Relaxed structures: SrAg2GaGe

In SrAg2GaGe, every Ga atom was replaced by Al, In, Sn or Pb. Each began in the structure of SrAg2GaGe, and the atoms and the lattice relaxed within its symmetry.

SrAg2GaGe (Imm2), relaxed in PBEsol:
{"group": "Imm2", "cell": {"a": 4.239, "b": 4.46, "c": 11.196}, "sites": [["Ag", "2a", 0, 0, 0.6144], ["Ag", "2b", 0, 0.5, 0.2693], ["Ga", "2b", 0, 0.5, 0.7477], ["Ge", "2a", 0, 0, 0.386], ["Sr", "2a", 0, 0, 0.0009]]}

SrAg2GaGe (Imm2), relaxed in HSE06:
{"group": "Imm2", "cell": {"a": 4.264, "b": 4.538, "c": 11.453}, "sites": [["Ag", "2a", 0, 0, 0.6127], ["Ag", "2b", 0, 0.5, 0.2708], ["Ga", "2b", 0, 0.5, 0.7496], ["Ge", "2a", 0, 0, 0.3852], ["Sr", "2a", 0, 0, 0.9999]]}

SrAg2GaGe (Imm2), relaxed in HISS:
{"group": "Imm2", "cell": {"a": 4.231, "b": 4.537, "c": 11.473}, "sites": [["Ag", "2a", 0, 0, 0.6118], ["Ag", "2b", 0, 0.5, 0.2714], ["Ga", "2b", 0, 0.5, 0.7508], ["Ge", "2a", 0, 0, 0.3846], ["Sr", "2a", 0, 0, 0.9997]]}

SrAg2AlGe (Imm2), relaxed in PBEsol:
{"group": "Imm2", "cell": {"a": 4.184, "b": 4.366, "c": 11.537}, "sites": [["Ag", "2a", 0, 0, 0.6126], ["Ag", "2b", 0, 0.5, 0.2665], ["Al", "2b", 0, 0.5, 0.7523], ["Ge", "2a", 0, 0, 0.3889], ["Sr", "2a", 0, 0, 0.998]]}

SrAg2AlGe (Imm2), relaxed in HISS:
{"group": "Imm2", "cell": {"a": 4.206, "b": 4.491, "c": 11.645}, "sites": [["Ag", "2a", 0, 0, 0.6114], ["Ag", "2b", 0, 0.5, 0.2694], ["Al", "2b", 0, 0.5, 0.7541], ["Ge", "2a", 0, 0, 0.3861], ["Sr", "2a", 0, 0, 0.9973]]}

SrAg2InGe (Imm2), relaxed in PBEsol:
{"group": "Imm2", "cell": {"a": 4.309, "b": 4.476, "c": 11.715}, "sites": [["Ag", "2a", 0, 0, 0.6101], ["Ag", "2b", 0, 0.5, 0.2687], ["Ge", "2a", 0, 0, 0.3935], ["In", "2b", 0, 0.5, 0.7491], ["Sr", "2a", 0, 0, 0.9969]]}

SrAg2InGe (Imm2), relaxed in HISS:
{"group": "Imm2", "cell": {"a": 4.344, "b": 4.577, "c": 11.881}, "sites": [["Ag", "2a", 0, 0, 0.6092], ["Ag", "2b", 0, 0.5, 0.2725], ["Ge", "2a", 0, 0, 0.3916], ["In", "2b", 0, 0.5, 0.7501], ["Sr", "2a", 0, 0, 0.9949]]}

SrAg2SnGe (Imm2), relaxed in PBEsol:
{"group": "Imm2", "cell": {"a": 4.227, "b": 4.469, "c": 11.945}, "sites": [["Ag", "2a", 0, 0, 0.6096], ["Ag", "2b", 0, 0.5, 0.269], ["Ge", "2a", 0, 0, 0.3967], ["Sn", "2b", 0, 0.5, 0.7462], ["Sr", "2a", 0, 0, 0.9969]]}

SrAg2SnGe (Imm2), relaxed in HISS:
{"group": "Imm2", "cell": {"a": 4.22, "b": 4.559, "c": 12.146}, "sites": [["Ag", "2a", 0, 0, 0.6088], ["Ag", "2b", 0, 0.5, 0.2705], ["Ge", "2a", 0, 0, 0.395], ["Sn", "2b", 0, 0.5, 0.7476], ["Sr", "2a", 0, 0, 0.9963]]}

SrAg2PbGe (Imm2), relaxed in PBEsol:
{"group": "Imm2", "cell": {"a": 4.307, "b": 4.536, "c": 12.088}, "sites": [["Ag", "2a", 0, 0, 0.6077], ["Ag", "2b", 0, 0.5, 0.2715], ["Ge", "2a", 0, 0, 0.399], ["Pb", "2b", 0, 0.5, 0.7454], ["Sr", "2a", 0, 0, 0.9947]]}

SrAg2PbGe (Imm2), relaxed in HSE06:
{"group": "Imm2", "cell": {"a": 4.335, "b": 4.616, "c": 12.335}, "sites": [["Ag", "2a", 0, 0, 0.607], ["Ag", "2b", 0, 0.5, 0.2729], ["Ge", "2a", 0, 0, 0.398], ["Pb", "2b", 0, 0.5, 0.7468], ["Sr", "2a", 0, 0, 0.9936]]}

SrAg2PbGe (Imm2), relaxed in HISS:
{"group": "Imm2", "cell": {"a": 4.316, "b": 4.618, "c": 12.296}, "sites": [["Ag", "2a", 0, 0, 0.607], ["Ag", "2b", 0, 0.5, 0.2731], ["Ge", "2a", 0, 0, 0.3975], ["Pb", "2b", 0, 0.5, 0.7471], ["Sr", "2a", 0, 0, 0.9936]]}

SrAg2PbGe (Imm2), held on the lattice of SrAg2GaGe, relaxed in r2SCAN:
{"group": "Imm2", "cell": {"a": 4.26, "b": 4.532, "c": 11.3}, "sites": [["Ag", "2a", 0, 0, 0.6103], ["Ag", "2b", 0, 0.5, 0.27], ["Ge", "2a", 0, 0, 0.3969], ["Pb", "2b", 0, 0.5, 0.7438], ["Sr", "2a", 0, 0, 0.9973]]}

SrAg2PbGe (Imm2), held on the lattice of SrAg2GaGe, relaxed in PBEsol:
{"group": "Imm2", "cell": {"a": 4.239, "b": 4.46, "c": 11.198}, "sites": [["Ag", "2a", 0, 0, 0.61], ["Ag", "2b", 0, 0.5, 0.2695], ["Ge", "2a", 0, 0, 0.397], ["Pb", "2b", 0, 0.5, 0.7443], ["Sr", "2a", 0, 0, 0.9975]]}

SrAg2PbGe (Imm2), held on the lattice of SrAg2GaGe, relaxed in HISS:
{"group": "Imm2", "cell": {"a": 4.232, "b": 4.537, "c": 11.472}, "sites": [["Ag", "2a", 0, 0, 0.6088], ["Ag", "2b", 0, 0.5, 0.2724], ["Ge", "2a", 0, 0, 0.3962], ["Pb", "2b", 0, 0.5, 0.7442], ["Sr", "2a", 0, 0, 0.9967]]}
